Relaxed structures: In2TeS

In In2TeS, every In atom was replaced by Al, Ga or Hg. Each began in the structure of In2TeS, and the atoms and the lattice relaxed within its symmetry.

Al2TeS (Fmmm), unstable to distortion according to a learned potential, relaxed in PBEsol (VASP):
{"group": "Fmmm", "cell": {"a": 6.272, "b": 10.872, "c": 11.062}, "sites": [["Al", "8f", 0.25, 0.25, 0.25], ["Al", "8g", 0.2256, 0, 0], ["S", "8h", 0, 0.1633, 0], ["Te", "8i", 0, 0, 0.3199]]}

Ga2TeS (Fmmm), unstable to distortion according to a learned potential, relaxed in PBEsol (VASP):
{"group": "Fmmm", "cell": {"a": 6.376, "b": 10.851, "c": 10.978}, "sites": [["Ga", "8f", 0.25, 0.25, 0.25], ["Ga", "8g", 0.2293, 0, 0], ["S", "8h", 0, 0.1644, 0], ["Te", "8i", 0, 0, 0.3187]]}

Hg2TeS (Fmmm), unstable to distortion according to a learned potential, relaxed in r2SCAN (VASP):
{"group": "Fmmm", "cell": {"a": 7.329, "b": 8.968, "c": 12.889}, "sites": [["Hg", "8f", 0.25, 0.25, 0.25], ["Hg", "8g", 0.2389, 0, 0], ["S", "8h", 0, 0.2022, 0], ["Te", "8i", 0, 0, 0.3211]]}

Hg2TeS (Fmmm), unstable to distortion according to a learned potential, relaxed in PBEsol (VASP):
{"group": "Fmmm", "cell": {"a": 7.318, "b": 8.804, "c": 12.51}, "sites": [["Hg", "8f", 0.25, 0.25, 0.25], ["Hg", "8g", 0.2361, 0, 0], ["S", "8h", 0, 0.2071, 0], ["Te", "8i", 0, 0, 0.3218]]}

Al2TeS (Fmmm), held on the lattice of In2TeS, relaxed in r2SCAN (VASP):
{"group": "Fmmm", "cell": {"a": 6.985, "b": 11.748, "c": 11.771}, "sites": [["Al", "8f", 0.25, 0.25, 0.25], ["Al", "8g", 0.2197, 0, 0], ["S", "8i", 0, 0, 0.1441], ["Te", "8h", 0, 0.1631, 0.5]]}

Al2TeS (Fmmm), held on the lattice of In2TeS, relaxed in PBEsol (VASP):
{"group": "Fmmm", "cell": {"a": 6.888, "b": 11.339, "c": 11.489}, "sites": [["Al", "8f", 0.25, 0.25, 0.25], ["Al", "8g", 0.2205, 0, 0], ["S", "8i", 0, 0, 0.15], ["Te", "8h", 0, 0.1706, 0.5]]}
